Relaxed structures: LaPdP

In LaPdP, every Pd atom was replaced by Cu, Zn or Rh. Each began in the structure of LaPdP, and the atoms and the lattice relaxed within its symmetry.

LaPdP (P63/mmc), relaxed in PBEsol (VASP):
{"group": "P6_3/mmc", "cell": {"a": 4.225, "c": 7.915}, "sites": [["La", "2a", 0, 0, 0], ["P", "2d", "1/3", "2/3", 0.75], ["Pd", "2c", "1/3", "2/3", 0.25]]}

LaPdP (P63/mmc), relaxed in WC (GPAW):
{"group": "P6_3/mmc", "cell": {"a": 4.238, "c": 7.938}, "sites": [["La", "2a", 0, 0, 0], ["P", "2d", "1/3", "2/3", 0.75], ["Pd", "2c", "1/3", "2/3", 0.25]]}

LaPdP (P63/mmc), relaxed in vdW-DF3-opt2 (Quantum ESPRESSO):
{"group": "P6_3/mmc", "cell": {"a": 4.274, "c": 7.913}, "sites": [["La", "2a", 0, 0, 0], ["P", "2d", "1/3", "2/3", 0.75], ["Pd", "2c", "1/3", "2/3", 0.25]]}

LaZnP (P63/mmc), relaxed in r2SCAN (VASP):
{"group": "P6_3/mmc", "cell": {"a": 4.052, "c": 8.819}, "sites": [["La", "2a", 0, 0, 0], ["P", "2d", "1/3", "2/3", 0.75], ["Zn", "2c", "1/3", "2/3", 0.25]]}

LaRhP (P63/mmc), relaxed in vdW-DF3-opt2 (Quantum ESPRESSO):
{"group": "P6_3/mmc", "cell": {"a": 4.124, "c": 8.318}, "sites": [["La", "2a", 0, 0, 0], ["P", "2d", "1/3", "2/3", 0.75], ["Rh", "2c", "1/3", "2/3", 0.25]]}

LaCuP (P63/mmc), held on the lattice of LaPdP, relaxed in PBEsol (VASP):
{"group": "P6_3/mmc", "cell": {"a": 4.225, "c": 7.915}, "sites": [["Cu", "2c", "1/3", "2/3", 0.25], ["La", "2a", 0, 0, 0], ["P", "2d", "1/3", "2/3", 0.75]]}

LaCuP (P63/mmc), held on the lattice of LaPdP, relaxed in WC (GPAW):
{"group": "P6_3/mmc", "cell": {"a": 4.238, "c": 7.937}, "sites": [["Cu", "2c", "1/3", "2/3", 0.25], ["La", "2a", 0, 0, 0], ["P", "2d", "1/3", "2/3", 0.75]]}

LaCuP (P63/mmc), held on the lattice of LaPdP, relaxed in r2SCAN (VASP):
{"group": "P6_3/mmc", "cell": {"a": 4.278, "c": 7.99}, "sites": [["Cu", "2c", "1/3", "2/3", 0.25], ["La", "2a", 0, 0, 0], ["P", "2d", "1/3", "2/3", 0.75]]}
